Crystal record: CaLaNi2C6 (Fm-3m)

This crystal was derived from CaLaCo2O6 (Fm-3m) by replacing Co by Ni, then replacing O by C.

We optimised the atoms and lattice with plane-wave PBEsol in VASP, keeping the symmetry.

Computing times, on virtual CPUs of a shared server
Method | k-points | One run
PBEsol (VASP) | 8×8×8 | 2.2 min on 1 CPU
One run is the wall time to compute the 10-atom cell from scratch, at fixed geometry with those k-points, plus any analysis of its bands, orbitals and charges, which differs between methods.

A machine-learned potential finds that this structure, once disturbed, distorts and gains at least 1170 meV per atom. The density of states is a broadened average over interpolated bands, and can be 20% or more from the value at the Fermi level itself. The properties listed below are for a state with no moment on Ni. The formation energy's elemental references include diamond-cubic C.

data_CaLaNi2C6
_symmetry_space_group_name_H-M 'Fm-3m'
_symmetry_Int_Tables_number 225
_cell_length_a 7.731
_cell_length_b 7.731
_cell_length_c 7.731
_cell_angle_alpha 90
_cell_angle_beta 90
_cell_angle_gamma 90
loop_
_atom_site_label
_atom_site_fract_x
_atom_site_fract_y
_atom_site_fract_z
C1 0 0.25 0.25
Ca1 0 0 0.5
Ni1 0.25 0.25 0.25
La1 0 0 0

In PBEsol it is unstable against its elements.

Property | PBEsol
Formation energy (eV/atom) | 1.434
Volume per atom (Å³) | 11.55
Density of states at E_F (states/eV per atom) | 0.88

It has no band gap in PBEsol, and the states at the Fermi level are mainly C p and Ni d.